Crystal record: CaTaO3 (I4/mcm)

CaTaO3 was derived from CaRuO3 (I4/mcm; itself made from SrRuO3 by substitution) by replacing Ru by Ta.

How was it computed?
The geometry is from PBE (VASP, 520 eV cutoff) under symmetry constraints. Values from the machine-learned potential SevenNet-l3i5 follow a separate relaxation.

Computing times, on virtual CPUs of a shared server
Method | k-points | One run
PBE (VASP) | 9×9×9 | 2.1 min on 2 CPUs
SevenNet-l3i5 | n/a | under 1 s on 1 CPU
One run is the wall time to compute the 10-atom cell from scratch, at fixed geometry with those k-points, plus any analysis of its bands, orbitals and charges, which differs between methods.

A machine-learned potential finds that this structure, once disturbed, distorts and gains at least 9 meV per atom. The density of states is a broadened average over interpolated bands, and can be 20% or more from the value at the Fermi level itself.

Where are the atoms?
The crystal is tetragonal (I4/mcm). Its primitive cell in extended XYZ format, in Å:
10
Lattice="-2.7977 2.7977 4.0524 2.7977 -2.7977 4.0524 2.7977 2.7977 -4.0524" pbc="T T T"
O 1.729 -1.069 4.052
O 1.069 1.729 4.052
O 1.729 1.069 0
O 1.069 3.866 0
O 0 0 2.026
O 0 0 6.079
Ca 0 2.798 2.026
Ca 2.798 0 2.026
Ta 0 0 0
Ta 0 0 4.052

What does the calculation predict?
Method | Formation energy (eV/atom) | Volume per atom (Å³) | Density of states at E_F (states/eV per atom)
PBE | −2.814 | 12.69 | 0.29
SevenNet-l3i5 | −2.815 | 12.60 | n/a

It has no band gap in PBE, and the states at the Fermi level are mainly Ta d.

What is known of its stability?
At 0 K, SevenNet-l3i5 finds it unstable, with imaginary vibration at the zone centre (down to 128i cm⁻¹).